Computed properties of LaAuO3 (Ama2)

LaAuO3 was modelled from LaCuO3 (Ama2) by replacing Cu by Au.

HSE06: hybrid DFT (our DFT code), gave the structure
r2SCAN: meta-GGA DFT (our DFT code), relaxed for itself
SevenNet-l3i5: machine-learned potential, relaxed for itself

Computing times, on virtual CPUs of a shared AMD EPYC server
Method | k-points | One run
HSE06 (our DFT code) | 5×7×7 | 76 s on 6 CPUs
r2SCAN (our DFT code) | 5×7×7 | 77 s on 1 CPU
revPBE0 (our DFT code) | 3×4×4 | 91 s on 1 CPU
SevenNet-l3i5 | n/a | under 1 s on 1 CPU
One run is the wall time to compute the 10-atom cell from scratch, at fixed geometry with those k-points, plus any analysis of its bands, orbitals and charges, which differs between methods. Semilocal runs correct the energies, forces and stresses of revPBE0 (our DFT code) for a coarse k-mesh, and a single run's time leaves them out.

data_LaAuO3
_symmetry_space_group_name_H-M 'Ama2'
_symmetry_Int_Tables_number 40
_cell_length_a 5.675
_cell_length_b 13.165
_cell_length_c 4.041
_cell_angle_alpha 90
_cell_angle_beta 90
_cell_angle_gamma 90
loop_
_atom_site_label
_atom_site_fract_x
_atom_site_fract_y
_atom_site_fract_z
O1 0 0 0.8893
O2 0.5067 0.1713 0.4801
Au1 0.25 0.4201 0.1557
La1 0.25 0.1687 0.9912

La has 8 O at 2.46 to 2.67 Å; Au has 4 O at 1.96 to 2.00 Å.

Band gap (eV): HSE06 gives 3.56, r2SCAN gives 2.23
Formation energy (eV/atom): HSE06 gives −1.910, r2SCAN gives −2.090, SevenNet-l3i5 gives −1.894
Volume per atom (Å³): HSE06 gives 15.10, r2SCAN gives 15.15, SevenNet-l3i5 gives 15.55
Bulk modulus (GPa): SevenNet-l3i5 gives 96
Harmonic-mean hole mass (m_e): r2SCAN gives 1.68
Shear modulus (GPa): SevenNet-l3i5 gives 40

In HSE06 the gap is direct. HLE16 in the program VASP disagrees on the harmonic-mean hole mass, giving 2.19 m_e. MS2 in the program GPAW has no result, as it didn't converge within the allowed steps.

At 0 K, HSE06 finds no imaginary vibration at the zone centre.